Trigonal CdHgZn4O6 from first principles

CdHgZn4O6 was derived from CdHgZn4Te6 (P3m1; itself made from ZnTe by substitution) by replacing Te by O.

The geometry is from r2SCAN (VASP, 520 eV cutoff) under symmetry constraints. Single-point runs followed with the hybrid HSE06 (VASP). Values from PBEsol (VASP) follow a separate relaxation.

Computing times, on virtual CPUs of a shared Intel Xeon server
Method | k-points | One run
r2SCAN (VASP) | 10×10×2 | not given
r2SCAN (GPAW) | 10×10×2 | 16 min on 8 CPUs
PBEsol (VASP) | 10×10×2 | not given
B1WC (VASP) | 5×5×1 | not given
HSE06 (VASP) | 5×5×1 | not given
One run is the wall time to compute the 12-atom cell from scratch, at fixed geometry with those k-points, plus any analysis of its bands, orbitals and charges, which differs between methods. Semilocal runs correct the energies, forces and stresses of HSE06 (VASP) for a coarse k-mesh, and a single run's time leaves them out.

Spin-orbit coupling is left out of the properties listed below, though the crystal holds Hg. The HSE06 k-mesh is coarse, which can put its gap about 0.1 eV off.

data_CdHgZn4O6
_symmetry_space_group_name_H-M 'P3m1'
_symmetry_Int_Tables_number 156
_cell_length_a 3.321
_cell_length_b 3.321
_cell_length_c 16.859
_cell_angle_alpha 90
_cell_angle_beta 90
_cell_angle_gamma 120
loop_
_atom_site_label
_atom_site_fract_x
_atom_site_fract_y
_atom_site_fract_z
Zn1 0.3333 0.6667 0.0198
Zn2 0.6667 0.3333 0.1723
Zn3 0.3333 0.6667 0.3256
Zn4 0.6667 0.3333 0.4787
Cd1 0.6667 0.3333 0.8527
O1 0.3333 0.6667 0.1361
O2 0.6667 0.3333 0.2888
O3 0.3333 0.6667 0.4419
O4 0.6667 0.3333 0.5931
O5 0.3333 0.6667 0.7944
O6 0.6667 0.3333 0.9836
Hg1 0.3333 0.6667 0.6631

Method | Band gap (eV) | Formation energy (eV/atom) | Volume per atom (Å³) | Harmonic-mean electron mass (m_e)
r2SCAN | 0.00 | −1.293 | 13.42 | n/a
HSE06 | 0.39 | n/a | n/a | 0.193
PBEsol | 0.00 | −1.157 | 13.32 | n/a

It has no band gap in r2SCAN. HLE16 in the program VASP disagrees on the harmonic-mean electron mass, giving 0.336 m_e.

At 0 K, the machine-learned potential MACE-MPA-0+D3(BJ) finds almost no stiffness against one strain.